MnGe3S4 (Pmmm)

This crystal was derived from SnGe3Te4 (Pmmm; itself made from GeTe by substitution) by replacing Te by S, then replacing Sn by Mn.

Structure relaxed by PBEsol in the program VASP. Relaxed separately: the machine-learned potential MACE-MPA-0.

Computing times, on virtual CPUs of a shared Intel Xeon server
Method | k-points | One run
PBEsol (VASP) | 9×7×5 | 2.9 min on 4 CPUs
MS2 (VASP) | 9×7×5 | 16 min on 8 CPUs
MACE-MPA-0 | n/a | under 1 s on 1 CPU
One run is the wall time to compute the 8-atom cell from scratch, at fixed geometry with those k-points, plus any analysis of its bands, orbitals and charges, which differs between methods.

A machine-learned potential finds that this structure, once disturbed, distorts and gains at least 8 meV per atom. The formation energy's elemental references include antiferromagnetic fcc Mn and the S8 molecule. Bulk MnGe3S4 was computed with parallel spins. At its relaxed geometry under PBEsol, one antiparallel start ends about 80 meV per magnetic atom lower, so the moment, gap and stability given are not the ground state's.

data_MnGe3S4
_symmetry_space_group_name_H-M 'Pmmm'
_symmetry_Int_Tables_number 47
_cell_length_a 3.723
_cell_length_b 5.283
_cell_length_c 7.473
_cell_angle_alpha 90
_cell_angle_beta 90
_cell_angle_gamma 90
loop_
_atom_site_label
_atom_site_fract_x
_atom_site_fract_y
_atom_site_fract_z
Ge1 0 0 0
Ge2 0.5 0.5 0.2527
Mn1 0 0 0.5
S1 0 0.5 0.5
S2 0.5 0 0.2643
S3 0 0.5 0

Mn has 6 S at 2.56 to 2.64 Å; Ge has 6 S at 2.62 to 2.71 Å.

Formation energy (eV/atom): PBEsol gives −0.305, MACE-MPA-0 gives −0.278
Spin moment per atom (μB): PBEsol gives 0.62
Volume per atom (Å³): PBEsol gives 18.37, MACE-MPA-0 gives 19.54

It has no band gap in PBEsol.

At 0 K, MACE-MPA-0 finds it unstable, with imaginary vibration at the zone centre (down to 93i cm⁻¹).